NaMnTi3O8 (Cm)

The starting structure is that of NaFeTi3O8 (Cm), with Fe replaced by Mn.

VASP relaxed the atoms and the lattice in PBE+U, with PBE PAW potentials (O, Na_pv, Ti_pv, Mn_pv), a 520 eV cutoff, Gaussian smearing of 0.05 eV, U = 3.9 eV on Mn d and 6×6×4 k-points along the computed cell's own vectors. r2SCAN was run once at that geometry, with no U, from the same starting spins. The spins are collinear and spin–orbit coupling is left out, so no moment has an orbital part. An atom's moment is the part within a sphere round it, so the atoms' moments needn't add up to the cell's. In a test, such moments on V to Ni lay typically 0.2 to 0.4 μB from measured ordered moments. In a test, a search of spin orders like the one below ended with antiparallel spins for three in four known antiferromagnets, and with parallel ones for seven in eight ferromagnets.

Computing times, on virtual CPUs of a shared Intel Xeon server
Method | k-points | Work | Runs | Total CPU time
PBE+U (VASP) | 6×6×4 | 1 cell of 13 atoms, relaxed | 7 | 6.4 h
r2SCAN (VASP) | 6×6×4 | 1 cell of 13 atoms, fixed geometry | 1 | 29 min
A total includes any relaxation, mostly from another method's geometry, and further runs for band edges, spin states, other properties or references, whose cells and meshes can differ.

The PBE+U formation energy is against the pure elements, each relaxed by the same method but with no U on Mn. It includes the fitted corrections of Wang et al. (2021) that the Materials Project uses: −0.687 eV for each O and −1.668 eV for each Mn. In a test on known compounds, such values lay typically 0.05 eV per atom from measured enthalpies, and over 0.18 in one case of ten. It doesn't show whether the crystal is stable against other compounds.

The crystal is monoclinic (Cm). Its 13-atom cell in extended XYZ format, in Å:
13
Lattice="6.0919 -1.9245 0.0039 6.0919 1.9245 0.0039 -1.9167 0 6.412" pbc="T T T"
O 4.184 0 4.169
O 6.123 0 2.446
O 4.605 0 0.124
O 7.656 0 0.055
O 2.19 0 2.121
O 8.069 0 4.224
O 0.298 0 4.599
O 9.949 0 1.955
Na 10.199 0 6.19
Ti 4.288 0 1.846
Ti 5.995 0 4.495
Ti 7.979 0 1.817
Mn 2.252 0 4.485

Spin moments in μB, in the same order of atoms:
PBE+U: −0.02 0.00 0.03 0.00 0.02 −0.03 −0.04 0.00 0.00 0.04 0.04 0.01 3.84
r2SCAN: 0.00 0.00 0.04 0.00 0.03 0.00 −0.02 0.00 0.00 0.05 0.05 0.01 3.71

Property | Method and value
Net spin moment of the 13-atom cell | PBE+U gives 4.00 μB, r2SCAN gives 3.99 μB
Formation energy | PBE+U gives −3.056 eV/atom
Volume | PBE+U gives 11.57 Å³ per atom

In PBE+U the state given has parallel spins, and a gap at the computed k-points. Its spins started with sizes of 0.6 μB on Ti and 5 μB on Mn. The crystal was first relaxed from a start with parallel spins, and two other patterns of signs were then tried at that geometry. The first state is the one given. The nearest other had antiparallel spins that cancel, and lay within 1 meV per atom of Mn of it, above or below. So small a difference leaves the true order open. The relaxation kept the symmetry of the atoms and their starting spins. Any distortions of under 0.02 Å were then averaged out.